Computed properties of HgGa2SnAs4 (I-42m)

HgGa2SnAs4 was built from CdGa2SnAs4 (I-42m) by replacing Cd by Hg.

We optimised the atoms and lattice with plane-wave r2SCAN in our DFT code, keeping the symmetry. We then ran the hybrid HSE06 (VASP) on the result.

Computing times, on virtual CPUs of a shared AMD EPYC server
Method | k-points | One run
r2SCAN (our DFT code) | 6×6×6 | 89 s on 1 CPU
HSE06 (VASP) | 3×3×3 | not given
r2SCAN0 (VASP) | 3×3×3 | not given
One run is the wall time to compute the 8-atom cell from scratch, at fixed geometry with those k-points, plus any analysis of its bands, orbitals and charges, which differs between methods.

Spin-orbit coupling is left out of the properties listed below, though the crystal holds Hg. For the thermal conductivity, force constants were fitted to randomly displaced supercells, with k-meshes of their own, for the phonons' Boltzmann equation with three-phonon, four-phonon and isotope scattering. The crystal is perfect, ordered and at its 0 K volume, and conduction and scattering by electrons are left out. With r2SCAN or PBEsol, half of about 90 measured crystals came within a fifth and nine in ten within a factor of 2, not counting the softest and most anharmonic, for which no value is given. Where a gap was too narrow for Born charges, long-range dipole forces are left out, which in tests changed a value by up to about 10%. A learned potential lacks long-range dipole forces, and is typically 10 to 25% from DFT.

data_HgGa2SnAs4
_symmetry_space_group_name_H-M 'I-42m'
_symmetry_Int_Tables_number 121
_cell_length_a 5.883
_cell_length_b 5.883
_cell_length_c 11.79
_cell_angle_alpha 90
_cell_angle_beta 90
_cell_angle_gamma 90
loop_
_atom_site_label
_atom_site_fract_x
_atom_site_fract_y
_atom_site_fract_z
Ga1 0 0.5 0.25
As1 0.2494 0.2494 0.3653
Hg1 0 0 0
Sn1 0 0 0.5

Band gap (eV): r2SCAN gives 0.00, HSE06 gives 0.16
Formation energy (eV/atom): r2SCAN gives −0.232
Volume per atom (Å³): r2SCAN gives 25.50
Mean lattice thermal conductivity at 300 K (W/(m K)): r2SCAN gives 5.1

It has no band gap in r2SCAN. r2SCAN0 typically makes a semiconductor's gap 0.7 eV too wide. The hybrid r2SCAN0 in the program VASP disagrees on the band gap, giving 0.89 eV.

At 0 K, r2SCAN finds no imaginary vibration at the zone centre.